Relaxed structures: LiSrBi

One point defect at a time was put into LiSrBi: Bi-on-Sr antisite; Bi vacancy; Bi interstitial. The perfect cell has 24 atoms. Its lattice was held, and the atoms relaxed.

LiSrBi (Pnma), relaxed in AM05 (SIESTA):
{"group": "Pnma", "cell": {"a": 8.124, "b": 4.908, "c": 8.62}, "sites": [["Bi", "4c", 0.2238, 0.25, 0.9053], ["Li", "4c", 0.1585, 0.75, 0.0751], ["Sr", "4c", 0.004, 0.75, 0.7068]]}

A neutral Bi-on-Sr antisite in LiSrBi (Pnma), 24-atom cell, relaxed in r2SCAN (our DFT code):
24
Lattice="-8.1941 4.9159 0 8.1941 4.9159 0 0 -4.9159 -8.6494" pbc="T T T"
Li -1.455 -1.27 -7.848
Bi 1.833 -1.192 -7.826
Bi 1.833 3.649 -7.826
Li -1.455 3.728 -7.848
Bi -4.298 1.229 -7.485
Sr 4.174 1.229 -6.707
Sr 0.06 6.145 -6.068
Sr -0.056 1.229 -5.994
Bi -2.207 -1.286 -5.006
Li -5.289 3.506 -5.039
Bi -2.207 3.744 -5.006
Li 2.905 3.868 -5.039
Li -3.356 1.229 -4.501
Li -2.702 6.145 -3.579
Bi 2.332 1.229 -3.505
Bi 2.144 6.145 -3.382
Sr -0.005 -1.128 -2.451
Sr -0.005 3.586 -2.451
Sr -4.066 3.632 -1.815
Sr 4.128 3.741 -1.815
Bi -1.814 1.229 -0.656
Li 1.47 1.229 -0.653
Bi -1.691 6.145 -0.652
Li 1.532 6.145 -0.641

A neutral Bi-on-Sr antisite in LiSrBi (Pnma), 24-atom cell, relaxed in PBEsol (our DFT code):
24
Lattice="-8.0814 4.8752 0 8.0814 4.8752 0 0 -4.8752 -8.5449" pbc="T T T"
Li -1.381 -1.273 -7.826
Li -1.381 3.711 -7.826
Bi 1.774 -1.21 -7.721
Bi 1.774 3.648 -7.721
Bi -4.249 1.219 -7.205
Sr 4.09 1.219 -6.683
Sr -0.061 1.219 -5.964
Sr 0.066 6.094 -5.986
Bi -2.211 -1.258 -5.03
Li -5.19 3.438 -4.977
Bi -2.211 3.696 -5.03
Li 2.891 3.875 -4.977
Li -3.079 1.219 -3.988
Li -2.684 6.094 -3.567
Bi 2.305 1.219 -3.492
Bi 2.141 6.094 -3.325
Sr -0.013 -1.14 -2.489
Sr -0.013 3.578 -2.489
Sr 4.035 3.633 -1.737
Sr -4.046 3.68 -1.737
Bi -1.83 1.219 -0.776
Li 1.385 1.219 -0.661
Bi -1.635 6.094 -0.706
Li 1.441 6.094 -0.626

A neutral Bi-on-Sr antisite in LiSrBi (Pnma), 24-atom cell, relaxed in AM05 (SIESTA):
24
Lattice="-8.1243 4.9076 0 8.1243 4.9076 0 0 -4.9076 -8.6203" pbc="T T T"
Li -1.389 -1.283 -7.902
Li -1.389 3.737 -7.902
Bi 1.786 -1.215 -7.79
Bi 1.786 3.669 -7.79
Bi -4.238 1.227 -7.239
Sr 4.113 1.227 -6.744
Sr -0.067 1.227 -6.022
Sr 0.07 6.135 -6.044
Bi -2.211 -1.269 -5.072
Bi -2.211 3.723 -5.072
Li -5.218 3.461 -5.015
Li 2.906 3.9 -5.015
Li -3.106 1.227 -4.017
Li -2.687 6.135 -3.601
Bi 2.31 1.227 -3.525
Bi 2.135 6.135 -3.354
Sr -0.012 -1.143 -2.51
Sr -0.012 3.597 -2.51
Sr -4.077 3.709 -1.755
Sr 4.048 3.652 -1.755
Bi -1.858 1.227 -0.801
Li 1.381 1.227 -0.661
Bi -1.642 6.135 -0.719
Li 1.455 6.135 -0.629

A neutral Bi vacancy in LiSrBi (Pnma), 24-atom cell, spin-polarized, relaxed in r2SCAN (our DFT code):
23
Lattice="-8.1941 4.9159 0 8.1941 4.9159 0 0 -4.9159 -8.6494" pbc="T T T"
Li -1.324 -1.249 -7.992
Li -1.324 3.707 -7.992
Bi 1.797 -1.241 -7.843
Bi 1.797 3.699 -7.843
Sr -4.042 1.229 -6.898
Sr 4.166 1.229 -6.937
Sr 0.027 1.229 -6.078
Sr 0.063 6.145 -6.056
Bi -2.267 -1.235 -5.14
Bi -2.267 3.693 -5.14
Li -5.384 3.693 -4.972
Li 2.81 3.681 -4.972
Li -2.849 1.229 -3.755
Li 5.387 1.229 -3.697
Bi 2.25 1.229 -3.49
Bi 2.275 6.145 -3.474
Sr -0.046 -1.218 -2.511
Sr -0.046 3.676 -2.511
Sr -4.128 3.704 -1.798
Sr 4.066 3.67 -1.798
Bi -1.836 6.145 -0.826
Li 1.436 1.229 -0.622
Li 1.263 6.145 -0.633

A neutral Bi vacancy in LiSrBi (Pnma), 24-atom cell, spin-polarized, relaxed in PBEsol (our DFT code):
23
Lattice="-8.0814 4.8752 0 8.0814 4.8752 0 0 -4.8752 -8.5449" pbc="T T T"
Li -1.298 -1.252 -7.897
Li -1.298 3.69 -7.897
Bi 1.765 -1.233 -7.75
Bi 1.765 3.671 -7.75
Sr -3.997 1.219 -6.804
Sr 4.075 1.219 -6.825
Sr 0.014 1.219 -6.02
Sr 0.059 6.094 -5.97
Bi -2.248 -1.223 -5.075
Bi -2.248 3.661 -5.075
Li -5.331 3.659 -4.923
Li 2.75 3.653 -4.923
Li -2.788 1.219 -3.68
Li 5.338 1.219 -3.639
Bi 2.224 1.219 -3.458
Bi 2.267 6.094 -3.429
Sr -0.023 -1.232 -2.497
Sr -0.023 3.67 -2.497
Sr 4.002 3.626 -1.779
Sr -4.079 3.687 -1.779
Bi -1.798 6.094 -0.81
Li 1.402 1.219 -0.628
Li 1.27 6.094 -0.628

A neutral Bi vacancy in LiSrBi (Pnma), 24-atom cell, spin-polarized, relaxed in AM05 (SIESTA):
23
Lattice="-8.1243 4.9076 0 8.1243 4.9076 0 0 -4.9076 -8.6203" pbc="T T T"
Li -1.333 -1.392 -8.042
Li -1.333 3.845 -8.042
Bi 1.787 -1.248 -7.814
Bi 1.787 3.702 -7.814
Sr 4.101 1.227 -6.897
Sr -4.009 1.227 -6.827
Sr -0.008 1.227 -6.121
Sr 0.072 6.135 -5.998
Bi -2.253 -1.229 -5.12
Bi -2.253 3.683 -5.12
Li -5.349 3.693 -4.964
Li 2.776 3.668 -4.964
Li 5.358 1.227 -3.68
Li -2.681 1.227 -3.547
Bi 2.201 1.227 -3.498
Bi 2.308 6.135 -3.451
Sr -0.018 -1.27 -2.54
Sr -0.018 3.723 -2.54
Sr 4.011 3.618 -1.791
Sr -4.114 3.744 -1.791
Bi -1.809 6.135 -0.801
Li 1.289 1.227 -0.631
Li 1.295 6.135 -0.634

A neutral Bi interstitial in LiSrBi (Pnma), 24-atom cell, relaxed in r2SCAN (our DFT code):
25
Lattice="-8.1941 4.9159 0 8.1941 4.9159 0 0 -4.9159 -8.6494" pbc="T T T"
Li -1.216 -1.291 -8.215
Li -1.216 3.749 -8.215
Bi 1.852 -1.222 -7.884
Bi 1.852 3.68 -7.884
Sr -3.953 1.229 -7.287
Sr 4.225 1.229 -7.159
Sr -0.103 1.229 -6.51
Sr 0.112 6.145 -5.888
Bi -2.18 -1.22 -5.363
Bi -2.18 3.678 -5.363
Li -5.176 3.537 -5.238
Li 3.018 3.837 -5.238
Bi 2.356 1.229 -4.475
Li -2.76 1.229 -4.028
Li 5.4 1.229 -3.963
Bi 2.431 6.145 -3.603
Sr 0.187 -1.049 -2.72
Sr 0.187 3.507 -2.72
Sr -3.878 3.624 -2.078
Sr 4.316 3.75 -2.078
Bi 2.454 1.229 -1.573
Bi -1.911 1.229 -1.087
Bi -1.556 6.145 -1.131
Li 1.385 6.145 -0.86
Li 0.482 1.229 -0.093

A neutral Bi interstitial in LiSrBi (Pnma), 24-atom cell, relaxed in PBEsol (our DFT code):
25
Lattice="-8.0814 4.8752 0 8.0814 4.8752 0 0 -4.8752 -8.5449" pbc="T T T"
Li -1.221 -1.285 -8.124
Li -1.22 3.722 -8.124
Bi 1.82 -1.215 -7.794
Bi 1.82 3.653 -7.795
Sr -3.883 1.219 -7.173
Sr 4.173 1.219 -7.094
Sr -0.1 1.219 -6.429
Sr 0.105 6.094 -5.787
Bi -2.154 -1.213 -5.311
Bi -2.155 3.651 -5.311
Li -5.115 3.505 -5.174
Li 2.966 3.808 -5.174
Bi 2.342 1.219 -4.404
Li -2.698 1.219 -3.973
Li 5.328 1.219 -3.915
Bi 2.419 6.094 -3.558
Sr 0.191 -1.036 -2.69
Sr 0.191 3.474 -2.69
Sr -3.821 3.611 -2.07
Sr 4.26 3.702 -2.07
Bi 2.421 1.219 -1.492
Bi -1.902 1.219 -1.117
Bi -1.525 6.094 -1.137
Li 1.397 6.094 -0.856
Li 0.431 1.219 -0.052

A neutral Bi interstitial in LiSrBi (Pnma), 24-atom cell, relaxed in AM05 (SIESTA):
25
Lattice="-8.1243 4.9076 0 8.1243 4.9076 0 0 -4.9076 -8.6203" pbc="T T T"
Li -1.224 -1.303 -8.202
Li -1.224 3.757 -8.202
Bi 1.84 -1.221 -7.854
Bi 1.84 3.675 -7.854
Sr -3.914 1.227 -7.234
Sr 4.21 1.227 -7.151
Sr -0.121 1.227 -6.502
Sr 0.114 6.135 -5.838
Bi -2.157 -1.225 -5.355
Bi -2.157 3.679 -5.355
Li -5.131 3.529 -5.199
Li 2.993 3.832 -5.199
Bi 2.323 1.227 -4.474
Li -2.714 1.227 -4.018
Li 5.324 1.227 -3.944
Bi 2.424 6.135 -3.579
Sr 0.192 -1.038 -2.713
Sr 0.192 3.492 -2.713
Sr -3.84 3.626 -2.082
Sr 4.284 3.736 -2.082
Bi 2.447 1.227 -1.532
Bi -1.918 1.227 -1.132
Bi -1.534 6.135 -1.149
Li 1.411 6.135 -0.855
Li 0.436 1.227 -0.064
